Magnetic moments of Ho5Co21B4 (P6/mmm)

The starting structure is that of Nd5Co21B4 (P6/mmm), with Nd replaced by Ho.

VASP relaxed the atoms and the lattice in PBE, with PBE PAW potentials (B, Co, Ho_3), a 520 eV cutoff, Gaussian smearing of 0.1 eV and 6×6×2 k-points along the computed cell's own vectors. The spins are collinear and spin–orbit coupling is left out, so no moment has an orbital part. An atom's moment is the part within a sphere round it, so the atoms' moments needn't add up to the cell's. In a test, such moments on V to Ni lay typically 0.2 to 0.4 μB from measured ordered moments.

Computing times, on virtual CPUs of a shared Intel Xeon server
Method | k-points | Work | Runs | Total CPU time
PBE (VASP) | 6×6×2 | 1 cell of 30 atoms, relaxed | 2 | 4.3 h
A total includes any relaxation, mostly from another method's geometry, and further runs for band edges, spin states, other properties or references, whose cells and meshes can differ.

The 4f electrons of Ho are frozen in the core, as in Ho³⁺, so no computed moment includes theirs. By Hund's rules the free ion has 10 μB, from spin and orbit together, and a crystal's field can lower that. The PBE formation energy is against the pure elements, each relaxed by the same method, and has no fitted corrections. In a test on known compounds, such values lay typically 0.05 eV per atom from measured enthalpies, and over 0.18 in one case of ten. It doesn't show whether the crystal is stable against other compounds.

Net spin moment of the 30-atom cell, without the 4f electrons of Ho: PBE gives 22.16 μB
Formation energy: PBE gives −0.273 eV/atom
Volume: PBE gives 12.55 Å³ per atom

In PBE the state given has parallel spins, and no gap or one of under 0.1 eV. Its spins started with sizes of 2.5 μB on Co. The crystal was relaxed from a start with parallel spins. No other order was tried, so the true one is left open. The relaxation kept the symmetry of the atoms and their starting spins. Any distortions of under 0.02 Å were then averaged out.

The crystal is hexagonal, P6/mmm (No. 191), with a = 4.971 Å, c = 17.586 Å. These and the sites are of the conventional cell, and the computed one has 30 atoms.

Element | Site | Position | Spin moment in PBE, without the 4f electrons of Ho (μB)
B | 4h | 1/3, 2/3, 0.3056 | −0.04
Co | 2d | 1/3, 2/3, 1/2 | 1.62
Co | 4h | 1/3, 2/3, 0.1110 | 1.59
Co | 6i | 0, 1/2, 0.2229 | 0.81
Co | 6i | 0, 1/2, 0.3883 | 0.80
Co | 3f | 0, 1/2, 0 | 1.57
Ho | 1b | 0, 0, 1/2 | −0.22
Ho | 2e | 0, 0, 0.1089 | −0.29
Ho | 2e | 0, 0, 0.3053 | −0.23